Relaxed structures: PtTe2

In PtTe2, one Pt atom in 12 was replaced by Ga or Nb. All runs used one cell of 36 atoms, in which the atoms and the lattice relaxed.

Ga substituting for Pt in PtTe2 (C2/m), 1 in 12, relaxed in rVV10:
{"group": "C2/m", "cell": {"a": 16.701, "b": 12.147, "c": 12.2, "beta": 124.52}, "sites": [["Ga", "2a", 0, 0, 0], ["Pt", "2d", 0, 0.5, 0.5], ["Pt", "4g", 0, 0.3336, 0], ["Pt", "4h", 0, 0.1667, 0.5], ["Pt", "4i", 0.2498, 0, 0.7514], ["Pt", "8j", 0.2499, 0.1664, 0.2514], ["Te", "4i", 0.0626, 0, 0.6829], ["Te", "4i", 0.0636, 0.5, 0.1825], ["Te", "4i", 0.1868, 0.5, 0.5661], ["Te", "4i", 0.1964, 0, 0.0709], ["Te", "8j", 0.0637, 0.3333, 0.683], ["Te", "8j", 0.0654, 0.1748, 0.1921], ["Te", "8j", 0.187, 0.166, 0.5671], ["Te", "8j", 0.1872, 0.3319, 0.0673]]}

Ga substituting for Pt in PtTe2 (C2/m), 1 in 12, relaxed in r2SCAN+D3(BJ):
{"group": "C2/m", "cell": {"a": 16.505, "b": 11.901, "c": 12.133, "beta": 125.14}, "sites": [["Ga", "2a", 0, 0, 0], ["Pt", "2d", 0, 0.5, 0.5], ["Pt", "4g", 0, 0.3334, 0], ["Pt", "4h", 0, 0.1668, 0.5], ["Pt", "4i", 0.25, 0, 0.7512], ["Pt", "8j", 0.2497, 0.1664, 0.2512], ["Te", "4i", 0.0633, 0, 0.6809], ["Te", "4i", 0.0638, 0.5, 0.1806], ["Te", "4i", 0.1863, 0.5, 0.568], ["Te", "4i", 0.1949, 0, 0.0722], ["Te", "8j", 0.0644, 0.3334, 0.6813], ["Te", "8j", 0.0654, 0.1738, 0.1896], ["Te", "8j", 0.1865, 0.3319, 0.0692], ["Te", "8j", 0.1867, 0.1663, 0.569]]}

Nb substituting for Pt in PtTe2 (C2/m), 1 in 12, relaxed in rVV10:
36
Lattice="5.8443 6.0603 -6.044 5.8443 -6.0603 -6.044 -7.9973 -6.0603 -6.1352" pbc="T T T"
Te 0.187 -8.097 -13.557
Te 3.669 -6.057 -13.564
Te 0.187 -4.017 -13.557
Te 3.604 -2.002 -13.585
Pt -2.131 -8.055 -12.137
Pt 1.336 -6.057 -12.12
Pt -2.131 -4.059 -12.137
Pt 4.8 -4.009 -12.138
Pt 1.263 -1.984 -12.125
Pt 8.327 -1.968 -12.113
Te -1.098 -10.173 -10.699
Te 2.465 -8.103 -10.695
Te 2.465 -4.011 -10.695
Te 5.98 -2.001 -10.707
Te -1.098 -1.941 -10.699
Te 2.447 0.003 -10.68
Te -0.977 -6.057 -10.645
Te 9.145 0.003 -10.294
Te 4.711 -3.887 -7.695
Te 4.711 3.893 -7.695
Te 1.273 -6.057 -7.564
Te -5.846 -6.057 -7.504
Te -2.24 -4.052 -7.541
Te 1.296 -2.05 -7.529
Te 4.758 0.003 -7.486
Te 1.296 2.057 -7.528
Pt -1.055 -6.057 -6.094
Nb 5.25 -6.057 -6.115
Pt -4.581 -4.07 -6.081
Pt 2.483 -4.086 -6.069
Pt -1.044 -2.044 -6.094
Pt 2.404 0.003 -6.094
Te 0.135 -4.053 -4.663
Te 0.097 0.003 -4.654
Te 3.526 -1.999 -4.586
Te 3.526 2.005 -4.586

Nb substituting for Pt in PtTe2 (C2/m), 1 in 12, relaxed in r2SCAN+D3(BJ):
36
Lattice="5.7265 5.9432 -6.0001 5.7265 -5.9432 -6.0001 -7.8433 -5.9432 -6.0975" pbc="T T T"
Te 3.589 -5.94 -13.454
Te 3.53 -1.96 -13.465
Te 0.181 -7.939 -13.444
Te 0.181 -3.941 -13.444
Pt -2.093 -7.898 -12.06
Pt -2.093 -3.982 -12.06
Pt 4.699 -3.933 -12.058
Pt 1.304 -5.94 -12.041
Pt 1.236 -1.948 -12.04
Pt 8.153 -1.932 -12.024
Te 5.852 -1.968 -10.654
Te -1.074 -9.961 -10.644
Te 2.413 -7.943 -10.646
Te -0.967 -5.94 -10.607
Te 2.413 -3.937 -10.646
Te -1.074 -1.919 -10.644
Te 2.393 0.003 -10.628
Te 8.937 0.003 -10.239
Te 4.611 -3.802 -7.616
Te 4.611 3.809 -7.616
Te 1.247 -5.94 -7.482
Te -2.197 -3.976 -7.465
Te 1.271 -2.016 -7.451
Te 1.271 2.022 -7.451
Te -5.722 -5.94 -7.428
Te 4.664 0.003 -7.41
Nb 5.148 -5.94 -6.063
Pt -1.028 -2.004 -6.058
Pt 2.353 0.003 -6.055
Pt -1.037 -5.94 -6.048
Pt -4.49 -3.989 -6.04
Pt 2.427 -4.005 -6.024
Te 0.125 -3.969 -4.654
Te 0.086 0.003 -4.653
Te 3.452 -1.961 -4.581
Te 3.452 1.967 -4.581
